Crystal record: LaPtPb3 (I4mm)

LaPtPb3 was built from LaPtGe3 (I4mm) by replacing Ge by Pb.

Method
Our DFT code relaxed the cell in r2SCAN, with our DFT code's soft PAW datasets, plane waves to 500 eV, Gaussian smearing of 0.1 eV. A copy was also relaxed with PBEsol (our DFT code), the machine-learned potential PET-OMAD-S and AM05 (VASP).

Computing times, on virtual CPUs of a shared Intel Xeon server
Method | k-points | One run
r2SCAN (our DFT code) | 8×8×8 | 2.6 min on 1 CPU
PBEsol (our DFT code) | 8×8×8 | 2 min on 1 CPU
AM05 (VASP) | 8×8×8 | not given
r2SCAN+SOC (our DFT code) | 8×8×8 | 2.6 min on 4 CPUs
HSE06 (our DFT code) | 7×7×7 | 2.4 min on 6 CPUs
PET-OMAD-S | n/a | under 1 s on 1 CPU
One run is the wall time to compute the 5-atom cell from scratch, at fixed geometry with those k-points, plus any analysis of its bands, orbitals and charges, which differs between methods.

A machine-learned potential finds that this structure, once disturbed, distorts and gains at least 95 meV per atom. The density of states is a broadened average over interpolated bands, and can be 20% or more from the value at the Fermi level itself.

Properties
Formation energy (eV/atom): r2SCAN gives −0.465, PBEsol gives −0.347, PET-OMAD-S gives −0.318, AM05 gives −0.332
Volume per atom (Å³): r2SCAN gives 28.71, PBEsol gives 27.92, PET-OMAD-S gives 28.12, AM05 gives 27.95
Density of states at E_F (states/eV per atom): r2SCAN gives 0.33, PBEsol gives 0.36, AM05 gives 0.36
Highest phonon at Γ (cm⁻¹): r2SCAN gives 157, PBEsol gives 162, PET-OMAD-S gives 156

It has no band gap in r2SCAN. It has none in HSE06 either.

Stability
At 0 K, r2SCAN finds no imaginary vibration at the zone centre, though PBEsol finds it unstable against strain.

Structure
{"space_group": "I4mm (No. 107)", "abc_angstrom": [5.083, 5.083, 11.111], "angles": [90, 90, 90], "sites": [["Pb", "2a", 0, 0, 0.4273], ["Pb", "4b", 0, 0.5, 0.2542], ["La", "2a", 0, 0, 0.981], ["Pt", "2a", 0, 0, 0.6671]]}